Relaxed structures: La3Li2Sn2

Biaxial strain was applied to La3Li2Sn2 in the (001) plane. Positive strain is tensile. Indices refer to the conventional cell of the ordered crystal (Immm). The atoms and the rest of the lattice relaxed, so that the only stress is the imposed one.

La3Li2Sn2 (Immm), -2.4% biaxial strain in the (001) plane, relaxed in r2SCAN (VASP):
{"group": "Immm", "cell": {"a": 4.53, "b": 4.632, "c": 19.331}, "sites": [["La", "2a", 0, 0, 0], ["La", "4j", 0, 0.5, 0.1867], ["Li", "4i", 0, 0, 0.4317], ["Sn", "4j", 0, 0.5, 0.3598]]}

La3Li2Sn2 (Immm), -2.4% biaxial strain in the (001) plane, relaxed in PBEsol (VASP):
{"group": "Immm", "cell": {"a": 4.386, "b": 4.567, "c": 19.296}, "sites": [["La", "2a", 0, 0, 0], ["La", "4j", 0, 0.5, 0.1907], ["Li", "4i", 0, 0, 0.4329], ["Sn", "4j", 0, 0.5, 0.3618]]}

La3Li2Sn2 (Immm), -1.2% biaxial strain in the (001) plane, relaxed in r2SCAN (VASP):
{"group": "Immm", "cell": {"a": 4.586, "b": 4.689, "c": 19.093}, "sites": [["La", "2a", 0, 0, 0], ["La", "4j", 0, 0.5, 0.1854], ["Li", "4i", 0, 0, 0.4319], ["Sn", "4j", 0, 0.5, 0.3599]]}

La3Li2Sn2 (Immm), -1.2% biaxial strain in the (001) plane, relaxed in PBEsol (VASP):
{"group": "Immm", "cell": {"a": 4.439, "b": 4.624, "c": 19.068}, "sites": [["La", "2a", 0, 0, 0], ["La", "4j", 0, 0.5, 0.1889], ["Li", "4i", 0, 0, 0.4327], ["Sn", "4j", 0, 0.5, 0.3614]]}

La3Li2Sn2 (Immm), +1.2% biaxial strain in the (001) plane, relaxed in r2SCAN (VASP):
{"group": "Immm", "cell": {"a": 4.697, "b": 4.803, "c": 18.701}, "sites": [["La", "2a", 0, 0, 0], ["La", "4j", 0, 0.5, 0.1836], ["Li", "4i", 0, 0, 0.4321], ["Sn", "4j", 0, 0.5, 0.3605]]}

La3Li2Sn2 (Immm), +1.2% biaxial strain in the (001) plane, relaxed in PBEsol (VASP):
{"group": "Immm", "cell": {"a": 4.547, "b": 4.736, "c": 18.62}, "sites": [["La", "2a", 0, 0, 0], ["La", "4j", 0, 0.5, 0.1856], ["Li", "4i", 0, 0, 0.4324], ["Sn", "4j", 0, 0.5, 0.3609]]}

La3Li2Sn2 (Immm), +2.4% biaxial strain in the (001) plane, relaxed in r2SCAN (VASP):
{"group": "Immm", "cell": {"a": 4.753, "b": 4.86, "c": 18.53}, "sites": [["La", "2a", 0, 0, 0], ["La", "4j", 0, 0.5, 0.1831], ["Li", "4i", 0, 0, 0.4318], ["Sn", "4j", 0, 0.5, 0.3608]]}

La3Li2Sn2 (Immm), +2.4% biaxial strain in the (001) plane, relaxed in PBEsol (VASP):
{"group": "Immm", "cell": {"a": 4.601, "b": 4.792, "c": 18.431}, "sites": [["La", "2a", 0, 0, 0], ["La", "4j", 0, 0.5, 0.1845], ["Li", "4i", 0, 0, 0.4322], ["Sn", "4j", 0, 0.5, 0.3611]]}

La3Li2Sn2 (Immm), +2.4% biaxial strain in the (001) plane, other dimensions held, relaxed in r2SCAN (VASP):
{"group": "Immm", "cell": {"a": 4.753, "b": 4.86, "c": 18.879}, "sites": [["La", "2a", 0, 0, 0], ["La", "4j", 0, 0.5, 0.1836], ["Li", "4i", 0, 0, 0.4315], ["Sn", "4j", 0, 0.5, 0.3601]]}

La3Li2Sn2 (Immm), +2.4% biaxial strain in the (001) plane, other dimensions held, relaxed in PBEsol (VASP):
{"group": "Immm", "cell": {"a": 4.601, "b": 4.792, "c": 18.838}, "sites": [["La", "2a", 0, 0, 0], ["La", "4j", 0, 0.5, 0.1856], ["Li", "4i", 0, 0, 0.4319], ["Sn", "4j", 0, 0.5, 0.3604]]}
